Crystal record: AgInFe4O8 (F-43m)

AgInFe4O8 was modelled from LiInFe4O8 (F-43m; itself made from CdGa2O4 by substitution) by replacing Li by Ag.

VASP relaxed the cell in PBEsol, with PBE PAW potentials (O, Fe, Ag, In_d), a 520 eV cutoff, Gaussian smearing of 0.1 eV. That geometry also served for rSCAN (VASP). A copy was also relaxed with the machine-learned potential MACE-MPA-0.

Computing times, on virtual CPUs of a shared server
Method | k-points | One run
PBEsol (VASP) | 7×7×7 | 2.9 min on 4 CPUs
rSCAN (VASP) | 7×7×7 | 6.8 min on 4 CPUs
MACE-MPA-0 | n/a | under 1 s on 1 CPU
One run is the wall time to compute the 14-atom cell from scratch, at fixed geometry with those k-points, plus any analysis of its bands, orbitals and charges, which differs between methods.

Bulk AgInFe4O8 was computed with parallel spins. At its relaxed geometry under PBEsol, one antiparallel start ends about 165 meV per magnetic atom lower, so the moment, gap and stability given are not the ground state's.

The crystal is cubic (F-43m). Its primitive cell in POSCAR format:
AgInFe4O8
1.0
0 4.3131 4.3131
4.3131 0 4.3131
4.3131 4.3131 0
Ag O Fe In
1 8 4 1
Direct
0.25 0.25 0.25
0.6774 0.1075 0.1075
0.6391 0.6391 0.6391
0.6391 0.0827 0.6391
0.6391 0.6391 0.0827
0.1075 0.6774 0.1075
0.1075 0.1075 0.6774
0.0827 0.6391 0.6391
0.1075 0.1075 0.1075
0.8779 0.3664 0.8779
0.8779 0.8779 0.3664
0.8779 0.8779 0.8779
0.3664 0.8779 0.8779
0.5 0.5 0.5

Property | Method and value
Band gap (eV) | PBEsol gives 0.00, rSCAN gives 0.19
Formation energy (eV/atom) | PBEsol gives −1.071
Spin moment per atom (μB) | PBEsol gives 1.25, rSCAN gives 1.43
Volume per atom (Å³) | PBEsol gives 11.46, MACE-MPA-0 gives 12.28

It has no band gap in PBEsol, and the states at the Fermi level are mainly Fe d and O p.

At 0 K, MACE-MPA-0 finds no imaginary vibration at the zone centre.